Relaxed structures: SnSiO4

In SnSiO4, one Si atom in 4 was replaced by Ga, Nb or In. All runs used one cell of 24 atoms, in which the atoms and the lattice relaxed.

SnSiO4 (C2221), relaxed in MS2 (VASP):
{"group": "C222_1", "cell": {"a": 7.162, "b": 7.175, "c": 7.464}, "sites": [["O", "8c", 0.0435, 0.3149, 0.5273], ["O", "8c", 0.206, 0.0172, 0.8164], ["Si", "4a", 0.1724, 0.5, 0.5], ["Sn", "4b", 0, 0.1806, 0.75]]}

Ga substituting for Si in SnSiO4 (C2221), 1 in 4, spin-polarized, relaxed in PBE (VASP):
{"group": "C2", "cell": {"a": 16.986, "b": 7.501, "c": 7.548, "beta": 116.2}, "sites": [["Ga", "2a", 0, 0.6872, 0], ["O", "4c", 0.0146, 0.3191, 0.6913], ["O", "4c", 0.0184, 0.8295, 0.2149], ["O", "4c", 0.0909, 0.0781, 0.5714], ["O", "4c", 0.1028, 0.5599, 0.0693], ["O", "4c", 0.1573, 0.1611, 0.1112], ["O", "4c", 0.1661, 0.6917, 0.647], ["O", "4c", 0.2284, 0.4133, 0.8825], ["O", "4c", 0.233, 0.9526, 0.4232], ["Si", "2b", 0, 0.1939, 0.5], ["Si", "4c", 0.2491, 0.0582, 0.2515], ["Sn", "4c", 0.1254, 0.3626, 0.9268], ["Sn", "4c", 0.1274, 0.8832, 0.4496]]}

Nb substituting for Si in SnSiO4 (C2221), 1 in 4, relaxed in PBE (VASP):
{"group": "C2", "cell": {"a": 17.137, "b": 7.621, "c": 7.618, "beta": 115.61}, "sites": [["Nb", "2b", 0, 0.9343, 0.5], ["O", "4c", 0.0088, 0.565, 0.1876], ["O", "4c", 0.0378, 0.0722, 0.7237], ["O", "4c", 0.0907, 0.3308, 0.0886], ["O", "4c", 0.0924, 0.7969, 0.5235], ["O", "4c", 0.1571, 0.4067, 0.6115], ["O", "4c", 0.1685, 0.9526, 0.1635], ["O", "4c", 0.229, 0.6602, 0.3716], ["O", "4c", 0.2392, 0.2272, 0.9406], ["Si", "2a", 0, 0.4455, 0], ["Si", "4c", 0.25, 0.8135, 0.2462], ["Sn", "4c", 0.1263, 0.5878, 0.4069], ["Sn", "4c", 0.137, 0.1472, 0.9741]]}

Nb substituting for Si in SnSiO4 (C2221), 1 in 4, relaxed in MS2 (VASP):
{"group": "C2", "cell": {"a": 16.703, "b": 7.2, "c": 7.284, "beta": 114.53}, "sites": [["Nb", "2a", 0, 0.6922, 0], ["O", "4c", 0.0025, 0.3453, 0.691], ["O", "4c", 0.0304, 0.8368, 0.2313], ["O", "4c", 0.092, 0.1035, 0.6111], ["O", "4c", 0.0969, 0.5502, 0.042], ["O", "4c", 0.1535, 0.1439, 0.1241], ["O", "4c", 0.1668, 0.6895, 0.6744], ["O", "4c", 0.2342, 0.3922, 0.8894], ["O", "4c", 0.2429, 0.9541, 0.4514], ["Si", "2b", 0, 0.2242, 0.5], ["Si", "4c", 0.2494, 0.0476, 0.2537], ["Sn", "4c", 0.1241, 0.3291, 0.9088], ["Sn", "4c", 0.1348, 0.8997, 0.4859]]}

In substituting for Si in SnSiO4 (C2221), 1 in 4, spin-polarized, relaxed in PBE (VASP):
{"group": "C2", "cell": {"a": 17.241, "b": 7.455, "c": 7.706, "beta": 116.07}, "sites": [["In", "2a", 0, 0.6816, 0], ["O", "4c", 0.0134, 0.3275, 0.6876], ["O", "4c", 0.0241, 0.8208, 0.2472], ["O", "4c", 0.0902, 0.0872, 0.5777], ["O", "4c", 0.1138, 0.5428, 0.071], ["O", "4c", 0.1537, 0.137, 0.0783], ["O", "4c", 0.1799, 0.7149, 0.6764], ["O", "4c", 0.2234, 0.3938, 0.8464], ["O", "4c", 0.2286, 0.9826, 0.4269], ["Si", "2b", 0, 0.2022, 0.5], ["Si", "4c", 0.2452, 0.0596, 0.2474], ["Sn", "4c", 0.1273, 0.351, 0.9121], ["Sn", "4c", 0.1306, 0.8909, 0.4662]]}
